Relaxed structures: HfTa2C3

One point defect at a time was put into HfTa2C3: C vacancy (site 3 of 4); Ta vacancy (site 2 of 3). The perfect cell has 24 atoms. Its lattice was held, and the atoms relaxed.

HfTa2C3 (P2/m), relaxed in PBEsol (VASP):
{"group": "P2/m", "cell": {"a": 5.502, "b": 3.173, "c": 7.779, "beta": 90.13}, "sites": [["C", "1c", 0, 0, 0.5], ["C", "1h", 0.5, 0.5, 0.5], ["C", "2m", 0.3295, 0, 0.1643], ["C", "2n", 0.1625, 0.5, 0.8376], ["Hf", "2m", 0.3329, 0, 0.6698], ["Ta", "1a", 0, 0, 0], ["Ta", "1e", 0.5, 0.5, 0], ["Ta", "2n", 0.1669, 0.5, 0.3331]]}

A neutral C vacancy (site 3 of 4) in HfTa2C3 (P2/m), 24-atom cell, relaxed in PBEsol (VASP):
23
Lattice="0 -6.3466 0 5.5024 -3.1733 0.0062 0.0087 3.1733 7.779" pbc="T T T"
Ta 0.008 -3.135 0.026
Ta 2.673 -1.587 0.03
Ta 0.008 -0.039 0.026
C 0.884 -1.587 1.236
C 3.692 -6.35 1.273
C 0.893 -4.76 1.259
C 3.692 -3.17 1.273
Ta 4.602 -7.933 2.594
Hf 1.838 -6.343 2.57
Ta 4.584 -4.76 2.604
Hf 1.838 -3.177 2.57
C 2.755 -4.76 3.888
C 0.004 -3.173 3.889
C 2.775 -1.587 3.941
C 0.004 0 3.889
Hf 3.672 -3.161 5.198
Ta 0.991 -1.587 5.157
Hf 3.672 -0.012 5.198
Ta 0.929 1.587 5.203
C 1.816 -3.167 6.501
C 4.612 -1.587 6.519
C 1.816 -0.006 6.501
Ta 2.745 -1.587 7.761

A neutral Ta vacancy (site 2 of 3) in HfTa2C3 (P2/m), 24-atom cell, relaxed in PBEsol (VASP):
{"group": "C2/m", "cell": {"a": 11.005, "b": 6.347, "c": 9.518, "beta": 125.19}, "sites": [["C", "4h", 0, 0.2511, 0.5], ["C", "4i", 0.0876, 0.5, 0.8386], ["C", "4i", 0.0935, 0, 0.834], ["C", "4i", 0.2494, 0.5, 0.5012], ["C", "8j", 0.1725, 0.2558, 0.1683], ["Hf", "8j", 0.0799, 0.2472, 0.3243], ["Ta", "2b", 0, 0.5, 0], ["Ta", "4e", 0.25, 0.25, 0], ["Ta", "4i", 0.1639, 0, 0.6613], ["Ta", "4i", 0.1728, 0.5, 0.6746]]}
